Crystal record: RhCoNi2Ag2 (Cm)

RhCoNi2Ag2 was modelled from RhCo3Ag2 (Cm; itself made from Co by substitution) by replacing 66.7% of the Co by Ni in an ordered pattern.

PBEsol: plane-wave DFT, gave the structure
HSE06: hybrid DFT, at the PBEsol geometry
MACE-MPA-0: machine-learned potential, relaxed for itself
r2SCAN: meta-GGA DFT, relaxed for itself

Computing times, on virtual CPUs of a shared AMD EPYC server
Method | k-points | One run
PBEsol | 13×7×6 | 2 min on 2 CPUs
r2SCAN | 13×7×6 | 2.7 min on 2 CPUs
HSE06 | 11×6×5 | 3.1 min on 8 CPUs
HISS | 11×6×5 | 4.6 min on 8 CPUs
MACE-MPA-0 | n/a | under 1 s on 1 CPU
PBEsol+DMFT (w2dynamics) | 14×14×6 | not given
One run is the wall time to compute the 6-atom cell from scratch, at fixed geometry with those k-points, plus any analysis of its bands, orbitals and charges, which differs between methods. DMFT's k-points and times are for primitive cells, which can have fewer atoms, and one run covers its bands and all the iterations of its loop.

HSE06 tends to make a metal's bands too wide and its moments too large, so a GGA is often nearer to measurement. The density of states is a broadened average over interpolated bands, and can be 20% or more from the value at the Fermi level itself. The spins were started parallel, and another order may lie lower. A review of the runs doubts the density of states, spin moment per atom, formation energy and volume per atom from r2SCAN, as this method may have relaxed the cell to another structure than the given one.

The crystal is monoclinic (Cm). Its primitive cell in JSON:
{"lattice_angstrom": [[0.0, -2.6683, 0.0], [4.9354, 1.3342, 0.0069], [-1.6566, 0.0, 5.9811]], "species": ["Ni", "Ni", "Co", "Rh", "Ag", "Ag"], "fractional": [[0.8604, 0.7207, 0.4895], [0.8159, 0.6318, 0.849], [0.5124, 0.0247, 0.7783], [0.1471, 0.2942, 0.5605], [0.4708, 0.9417, 0.2011], [0.1935, 0.3869, 0.1216]]}

At 0 K, MACE-MPA-0 finds no imaginary vibration in a supercell of 48 atoms. In PBEsol it is unstable against its elements.

Formation energy (eV/atom): PBEsol gives 0.226, MACE-MPA-0 gives 0.206, r2SCAN gives 0.199
Spin moment per atom (μB): PBEsol gives 0.59, HSE06 gives 0.78, r2SCAN gives 0.71
Volume per atom (Å³): PBEsol gives 13.13, MACE-MPA-0 gives 13.95, r2SCAN gives 13.61
Bulk modulus (GPa): MACE-MPA-0 gives 141
Density of states at E_F (states/eV per atom): PBEsol gives 1.20, HSE06 gives 0.39, r2SCAN gives 0.80

It has no band gap in PBEsol, and the states at the Fermi level are mainly Ni d, Co d and Rh d. It has none in HSE06 or HISS either. Dynamical mean-field theory (PBEsol+DMFT in w2dynamics; U = 7.3 eV and J = 0.88 eV on Co d; U = 8.5 eV and J = 0.93 eV on Ni d; U = 4.5 eV and J = 0.67 eV on Rh d) describes the paramagnet at 600 K. Such results depend on U and J. The paramagnet is a metal whose quasiparticles are damped, so its mass enhancement is rough. It has a mass enhancement of 3.9 and unscreened d moments of up to 1.5 μB.